Relaxed structures: BaSrHf2O6

The amount of F in BaSrHf2O6 was varied, by putting it in place of one O atom (site 2 of 3) in cells of 40 and 10 atoms. In each cell the atoms and the lattice relaxed.

BaSrHf2O6 (Imm2), relaxed in r2SCAN:
{"group": "Imm2", "cell": {"a": 5.855, "b": 8.244, "c": 5.864}, "sites": [["Ba", "2b", 0, 0.5, 0.4997], ["Hf", "4d", 0, 0.2497, 0.0006], ["O", "2a", 0, 0, 0.0636], ["O", "2b", 0, 0.5, 0.9583], ["O", "8e", 0.2429, 0.2221, 0.7423], ["Sr", "2a", 0, 0, 0.5079]]}

BaSrHf2O6 (Imm2), relaxed in PBEsol:
{"group": "Imm2", "cell": {"a": 5.827, "b": 8.198, "c": 5.839}, "sites": [["Ba", "2b", 0, 0.5, 0.4991], ["Hf", "4d", 0, 0.2497, 0.0008], ["O", "2a", 0, 0, 0.0708], ["O", "2b", 0, 0.5, 0.9522], ["O", "8e", 0.2424, 0.2183, 0.7416], ["Sr", "2a", 0, 0, 0.5099]]}

F substituting for O (site 2 of 3) in BaSrHf2O6 (Imm2), 4.17% F, relaxed in r2SCAN:
{"group": "Fmm2", "cell": {"a": 11.715, "b": 16.581, "c": 11.716}, "sites": [["Ba", "4a", 0, 0, 0.2512], ["Ba", "4a", 0, 0, 0.7462], ["Ba", "8b", 0.25, 0.25, 0.4993], ["F", "4a", 0, 0, 0.9779], ["Hf", "8c", 0, 0.1242, 0.4997], ["Hf", "8c", 0, 0.1323, 0.0023], ["Hf", "16e", 0.2498, 0.1245, 0.25], ["O", "4a", 0, 0, 0.4813], ["O", "8b", 0.25, 0.25, 0.2302], ["O", "8c", 0, 0.2497, 0.5309], ["O", "8d", 0.2495, 0, 0.78], ["O", "16e", 0.1209, 0.1365, 0.8725], ["O", "16e", 0.1217, 0.1382, 0.3714], ["O", "16e", 0.1274, 0.109, 0.1198], ["O", "16e", 0.128, 0.1121, 0.6215], ["Sr", "8c", 0, 0.2484, 0.7555], ["Sr", "8d", 0.2437, 0, 0.5036]]}

F substituting for O (site 2 of 3) in BaSrHf2O6 (Imm2), 4.17% F, relaxed in PBEsol:
{"group": "Fmm2", "cell": {"a": 11.66, "b": 16.483, "c": 11.667}, "sites": [["Ba", "4a", 0, 0, 0.2508], ["Ba", "4a", 0, 0, 0.7452], ["Ba", "8b", 0.25, 0.25, 0.4988], ["F", "4a", 0, 0, 0.9742], ["Hf", "8c", 0, 0.1243, 0.4995], ["Hf", "8c", 0, 0.1322, 0.0026], ["Hf", "16e", 0.2497, 0.1245, 0.2499], ["O", "4a", 0, 0, 0.4784], ["O", "8b", 0.25, 0.25, 0.227], ["O", "8c", 0, 0.2496, 0.5349], ["O", "8d", 0.2494, 0, 0.7837], ["O", "16e", 0.1209, 0.1385, 0.8724], ["O", "16e", 0.1215, 0.1403, 0.3712], ["O", "16e", 0.1276, 0.1069, 0.1195], ["O", "16e", 0.1281, 0.1101, 0.6212], ["Sr", "8c", 0, 0.2483, 0.7564], ["Sr", "8d", 0.2436, 0, 0.5044]]}

F substituting for O (site 2 of 3) in BaSrHf2O6 (Imm2), 16.7% F, spin-polarized, relaxed in r2SCAN:
10
Lattice="-2.9447 4.2041 2.9231 2.9447 -4.2041 2.9231 2.9447 4.2041 -2.9231" pbc="T T T"
Hf 0 1.984 0.016
Hf 0 6.424 0.016
O 0 0 0.361
O 1.508 2.346 1.413
O 1.508 6.062 1.413
F 2.945 0 2.672
Ba 0 4.204 2.878
Sr 0 0 3.021
O 1.437 -1.858 4.336
O 1.437 1.858 4.336

F substituting for O (site 2 of 3) in BaSrHf2O6 (Imm2), 16.7% F, spin-polarized, relaxed in PBEsol:
10
Lattice="-2.9314 4.1786 2.91 2.9314 -4.1786 2.91 2.9314 4.1786 -2.91" pbc="T T T"
Hf 0 1.973 0.017
Hf 0 6.385 0.017
O 0 0 0.395
O 1.502 2.361 1.405
O 1.502 5.996 1.405
F 2.931 0 2.627
Ba 0 4.179 2.854
Sr 0 0 3.021
O 1.429 -1.817 4.315
O 1.429 1.817 4.315
